Orthorhombic Sc8AsPBi6 from first principles

This crystal was derived from Sc4AsBi3 (Cmmm) by replacing 50% of the As by P in an ordered pattern.

r2SCAN: meta-GGA DFT (VASP), gave the structure
PBEsol: plane-wave DFT (VASP), relaxed for itself
PET-MAD-S 1.6: machine-learned potential, relaxed for itself
v2-sregTM: meta-GGA DFT (VASP), at the r2SCAN geometry

Computing times, on virtual CPUs of a shared Intel Xeon server
Method | k-points | One run
r2SCAN (VASP) | 5×5×5 | not given
r2SCAN (GPAW) | 5×5×5 | 5.8 h on 8 CPUs
PBEsol (VASP) | 5×5×5 | not given
v2-sregTM (VASP) | 5×5×5 | not given
PET-MAD-S 1.6 | n/a | under 1 s on 1 CPU
One run is the wall time to compute the 16-atom cell from scratch, at fixed geometry with those k-points, plus any analysis of its bands, orbitals and charges, which differs between methods.

The formation energy's elemental references include orthorhombic P. v2-sregTM is a simplified and regularised form of Tao and Mo's meta-GGA. The density of states is a broadened average over interpolated bands, and can be 20% or more from the value at the Fermi level itself.

{"space_group": "Immm (No. 71)", "abc_angstrom": [8.241, 8.343, 11.728], "angles": [90, 90, 90], "sites": [["Sc", "8n", 0.2468, 0.2286, 0], ["Sc", "4j", 0.5, 0, 0.2392], ["Sc", "4i", 0, 0, 0.2354], ["P", "2a", 0, 0, 0], ["As", "2b", 0.5, 0, 0], ["Bi", "2d", 0, 0.5, 0], ["Bi", "2c", 0, 0, 0.5], ["Bi", "8k", 0.25, 0.25, 0.25]]}

At 0 K, PET-MAD-S 1.6 finds no imaginary vibration at the zone centre.

Formation energy (eV/atom): r2SCAN gives −1.006, PBEsol gives −0.875, PET-MAD-S 1.6 gives −1.027
Volume per atom (Å³): r2SCAN gives 25.20, PBEsol gives 24.30, PET-MAD-S 1.6 gives 25.19
Bulk modulus (GPa): PET-MAD-S 1.6 gives 63
Density of states within 0.4 eV of E_F (states/eV per atom): r2SCAN gives 0.21, PBEsol gives 0.29, v2-sregTM gives 0.25

It has no band gap in r2SCAN, and the states at the Fermi level are mainly Sc d.